Relaxed structures: NaLiSeO4

Films of NaLiSeO4 with (100) faces were cut to different thicknesses. Each has the bulk's composition, and bare surfaces. The in-plane lattice was held at the bulk's, and all atoms relaxed.

The (100) surface of NaLiSeO4 (I-4), 5.3 Å film, relaxed in HSE06 (VASP):
14
Lattice="5.2402 0 0 0 7.668 0 0 0 17.8539" pbc="T T F"
O 0.25 4.483 7.304
Na 2.403 3.837 7.406
O 3.326 5.958 7.648
Li 2.299 7.535 7.751
O 0.46 7.183 7.854
O 2.882 1.651 8.124
Se 4.897 5.777 8.103
O 4.979 5.485 9.73
Se 2.963 1.943 9.751
O 2.16 3.349 10
Li 0.321 3.701 10.103
O 4.534 2.124 10.206
Na 0.217 0.003 10.448
O 2.37 0.649 10.55

The (100) surface of NaLiSeO4 (I-4), 5.3 Å film, relaxed in PBEsol (VASP):
14
Lattice="5.2685 0 0 0 7.5643 0 0 0 17.8539" pbc="T T F"
O 0.252 4.375 7.301
Na 2.417 3.78 7.406
O 3.331 5.874 7.599
Li 2.31 7.439 7.746
O 0.459 7.126 7.836
O 2.93 1.638 8.113
Se 4.917 5.699 8.087
O 4.972 5.42 9.74
Se 2.986 1.916 9.767
O 2.175 3.344 10.018
Li 0.324 3.657 10.108
O 4.572 2.092 10.255
Na 0.217 7.562 10.448
O 2.382 0.593 10.553

The (100) surface of NaLiSeO4 (I-4), 5.3 Å film, relaxed in r2SCAN (VASP):
14
Lattice="5.2435 0 0 0 7.4815 0 0 0 17.8539" pbc="T T F"
Na 2.377 3.728 7.374
O 0.214 4.319 7.366
O 3.276 5.807 7.655
Li 2.255 7.367 7.776
O 0.417 7.051 7.876
O 2.943 1.625 8.076
Se 4.851 5.638 8.137
Se 3.014 1.898 9.717
O 4.922 5.366 9.778
O 2.205 3.31 9.978
Li 0.367 3.627 10.078
O 4.59 2.067 10.199
O 2.408 0.578 10.488
Na 0.245 7.469 10.48

The (100) surface of NaLiSeO4 (I-4), 7.9 Å film, relaxed in HSE06 (VASP):
21
Lattice="5.2402 0 0 0 7.668 0 0 0 20.488" pbc="T T F"
O 0.755 4.796 6.584
O 3.887 6.488 6.841
Na 2.581 4.04 7.638
Se 5.149 5.754 7.58
Li 2.642 7.464 7.844
O 0.916 6.864 8.287
O 4.463 4.856 8.794
O 3.42 0.982 9.163
O 1.544 2.855 9.423
Se 2.62 1.93 10.244
Li 0 3.849 10.244
Na 0 7.624 10.244
O 3.697 2.855 11.065
O 1.82 0.982 11.325
O 0.777 4.856 11.694
O 4.324 6.864 12.201
Li 2.598 7.464 12.644
Na 2.659 4.04 12.85
Se 0.092 5.754 12.908
O 1.354 6.488 13.647
O 4.485 4.796 13.904

The (100) surface of NaLiSeO4 (I-4), 7.9 Å film, relaxed in PBEsol (VASP):
21
Lattice="5.2685 0 0 0 7.5643 0 0 0 20.488" pbc="T T F"
O 0.734 4.65 6.583
O 3.865 6.356 6.777
Se 5.167 5.679 7.552
Na 2.608 4.049 7.663
Li 2.669 7.403 7.787
O 0.922 6.843 8.197
O 4.482 4.859 8.855
O 3.474 0.934 9.161
O 1.556 2.826 9.393
Se 2.634 1.887 10.244
Li 0 3.769 10.244
Na 0 7.37 10.244
O 3.712 2.826 11.095
O 1.795 0.934 11.327
O 0.786 4.859 11.633
O 4.347 6.843 12.291
Li 2.6 7.403 12.701
Na 2.66 4.049 12.825
Se 0.102 5.679 12.936
O 1.404 6.356 13.711
O 4.534 4.65 13.905

The (100) surface of NaLiSeO4 (I-4), 7.9 Å film, relaxed in r2SCAN (VASP):
21
Lattice="5.2435 0 0 0 7.4815 0 0 0 20.488" pbc="T T F"
O 0.687 4.557 6.636
O 3.808 6.259 6.78
Se 5.114 5.623 7.562
Na 2.588 4.003 7.675
Li 2.636 7.354 7.76
O 0.89 6.801 8.15
O 4.447 4.861 8.896
O 3.455 0.907 9.169
O 1.553 2.794 9.399
Se 2.622 1.856 10.244
Li 0 3.741 10.244
Na 0 7.212 10.244
O 3.691 2.794 11.089
O 1.788 0.907 11.319
O 0.796 4.861 11.592
O 4.353 6.801 12.338
Li 2.607 7.354 12.728
Na 2.656 4.003 12.813
Se 0.13 5.623 12.926
O 1.435 6.259 13.708
O 4.557 4.557 13.852

The (100) surface of NaLiSeO4 (I-4), 10.5 Å film, relaxed in HSE06 (VASP):
28
Lattice="5.2402 0 0 0 7.668 0 0 0 23.1221" pbc="T T F"
O 0.758 4.759 6.66
O 3.811 6.335 6.851
Se 5.154 5.77 7.605
Na 2.653 4.132 7.679
Li 2.628 7.506 7.721
O 0.868 7.001 8.157
O 4.56 4.977 8.936
O 3.401 0.977 9.06
O 1.602 2.927 9.423
Se 2.631 1.9 10.184
Na 5.169 7.546 10.223
Li 0.051 3.827 10.301
O 3.761 2.742 11.029
O 1.791 0.945 11.226
O 0.829 4.779 11.896
O 4.099 6.576 12.093
Li 2.569 7.661 12.821
Na 2.692 3.712 12.899
Se 5.229 5.734 12.938
O 1.018 6.761 13.699
O 4.46 4.811 14.062
O 3.3 1.143 14.186
O 1.752 3.167 14.965
Na 5.208 0.298 15.443
Li 5.233 3.672 15.401
Se 2.707 1.936 15.517
O 4.05 2.501 16.271
O 1.862 0.925 16.462

The (100) surface of NaLiSeO4 (I-4), 10.5 Å film, relaxed in PBEsol (VASP):
28
Lattice="5.2685 0 0 0 7.5643 0 0 0 23.1221" pbc="T T F"
O 0.746 4.646 6.657
O 3.782 6.212 6.807
Se 5.16 5.697 7.585
Na 2.661 4.097 7.691
Li 2.624 7.413 7.689
O 0.844 6.978 8.094
O 3.428 0.948 9.032
O 4.57 4.956 8.977
O 1.594 2.909 9.402
Se 2.637 1.869 10.177
Na 5.182 7.409 10.197
Li 0.05 3.77 10.304
O 3.785 2.71 11.042
O 1.776 0.901 11.226
O 0.858 4.683 11.896
O 4.118 6.492 12.08
Li 2.585 7.552 12.818
Na 2.72 3.627 12.925
Se 5.266 5.652 12.945
O 1.04 6.691 13.72
O 3.333 1.173 14.146
O 4.475 4.731 14.09
O 1.79 3.195 15.028
Na 5.241 0.314 15.432
Li 0.01 3.631 15.433
Se 2.742 1.915 15.537
O 4.121 2.43 16.315
O 1.889 0.864 16.465

The (100) surface of NaLiSeO4 (I-4), 10.5 Å film, relaxed in r2SCAN (VASP):
28
Lattice="5.2435 0 0 0 7.4815 0 0 0 23.1221" pbc="T T F"
O 0.76 4.568 6.712
O 3.791 6.135 6.83
Se 5.161 5.637 7.611
Na 2.7 4.035 7.69
Li 2.637 7.342 7.695
O 0.865 6.915 8.091
O 3.428 0.94 9.044
O 4.574 4.932 9.01
O 1.611 2.895 9.411
Se 2.637 1.852 10.18
Na 5.162 7.299 10.199
Li 0.063 3.737 10.323
O 3.776 2.678 11.049
O 1.769 0.887 11.208
O 0.853 4.628 11.914
O 4.089 6.419 12.073
Li 2.559 7.477 12.799
Na 2.703 3.558 12.924
Se 5.228 5.593 12.942
O 1.01 6.636 13.711
O 3.291 1.192 14.112
O 4.437 4.681 14.078
O 1.757 3.174 15.031
Na 5.165 0.294 15.433
Li 5.228 3.601 15.427
Se 2.704 1.896 15.512
O 4.074 2.394 16.292
O 1.862 0.828 16.41

The (100) surface of NaLiSeO4 (I-4), 13.2 Å film, relaxed in HSE06 (VASP):
35
Lattice="5.2402 0 0 0 7.668 0 0 0 25.7561" pbc="T T F"
O 0.791 4.792 6.613
O 3.861 6.402 6.829
Se 5.171 5.769 7.58
Na 2.641 4.099 7.669
Li 2.645 7.494 7.748
O 0.9 6.954 8.21
O 4.538 4.913 8.852
O 3.413 0.968 9.102
O 1.589 2.889 9.419
Se 2.64 1.908 10.21
Li 0.042 3.83 10.248
Na 5.218 7.617 10.224
O 3.756 2.792 11.029
O 1.825 0.975 11.29
O 0.812 4.808 11.798
O 4.153 6.68 12.079
Na 2.62 3.761 12.878
Se 0 5.742 12.878
Li 2.62 7.662 12.878
O 1.087 6.68 13.677
O 4.428 4.808 13.958
O 3.416 0.975 14.466
O 1.484 2.792 14.727
Se 2.6 1.908 15.546
Li 5.198 3.83 15.508
Na 0.022 7.617 15.532
O 3.651 2.889 16.338
O 1.827 0.968 16.654
O 0.702 4.913 16.904
O 4.34 6.954 17.546
Li 2.595 7.494 18.008
Na 2.599 4.099 18.087
Se 0.069 5.769 18.176
O 1.38 6.402 18.927
O 4.449 4.792 19.143

The (100) surface of NaLiSeO4 (I-4), 13.2 Å film, relaxed in PBEsol (VASP):
35
Lattice="5.2685 0 0 0 7.5643 0 0 0 25.7561" pbc="T T F"
O 0.763 4.671 6.595
O 3.822 6.277 6.786
Se 5.168 5.682 7.558
Na 2.644 4.065 7.659
Li 2.641 7.396 7.735
O 0.875 6.91 8.155
O 4.534 4.867 8.885
O 3.443 0.945 9.081
O 1.583 2.876 9.396
Se 2.645 1.883 10.207
Na 5.238 7.478 10.199
Li 0.032 3.766 10.256
O 3.774 2.763 11.057
O 1.802 0.937 11.29
O 0.827 4.739 11.778
O 4.158 6.614 12.064
Li 2.634 0.02 12.878
Na 2.634 3.744 12.878
Se 0 5.677 12.878
O 1.11 6.614 13.692
O 4.441 4.739 13.978
O 3.467 0.937 14.466
O 1.495 2.763 14.699
Se 2.624 1.883 15.549
Li 5.236 3.766 15.5
Na 0.031 7.478 15.558
O 3.685 2.876 16.36
O 1.826 0.945 16.675
O 0.735 4.867 16.871
O 4.393 6.91 17.601
Li 2.628 7.396 18.021
Na 2.624 4.065 18.098
Se 0.1 5.682 18.199
O 1.447 6.277 18.971
O 4.505 4.671 19.162

The (100) surface of NaLiSeO4 (I-4), 13.2 Å film, relaxed in r2SCAN (VASP):
35
Lattice="5.2435 0 0 0 7.4815 0 0 0 25.7561" pbc="T T F"
O 0.745 4.576 6.663
O 3.797 6.182 6.802
Se 5.144 5.628 7.579
Na 2.651 4.017 7.693
Li 2.638 7.341 7.718
O 0.871 6.872 8.111
O 4.528 4.882 8.943
O 3.427 0.932 9.094
O 1.581 2.849 9.415
Se 2.631 1.855 10.218
Na 5.209 7.357 10.182
Li 0.035 3.73 10.272
O 3.75 2.73 11.065
O 1.79 0.906 11.282
O 0.827 4.686 11.79
O 4.145 6.547 12.063
Li 2.622 0.002 12.878
Na 2.622 3.699 12.878
Se 0 5.618 12.878
O 1.099 6.547 13.693
O 4.416 4.686 13.967
O 3.453 0.906 14.474
O 1.494 2.73 14.691
Se 2.613 1.855 15.539
Li 5.208 3.73 15.485
Na 0.034 7.357 15.574
O 3.662 2.849 16.341
O 1.816 0.932 16.663
O 0.716 4.882 16.814
O 4.372 6.872 17.645
Li 2.605 7.341 18.038
Na 2.592 4.017 18.064
Se 0.099 5.628 18.177
O 1.447 6.182 18.954
O 4.498 4.576 19.093
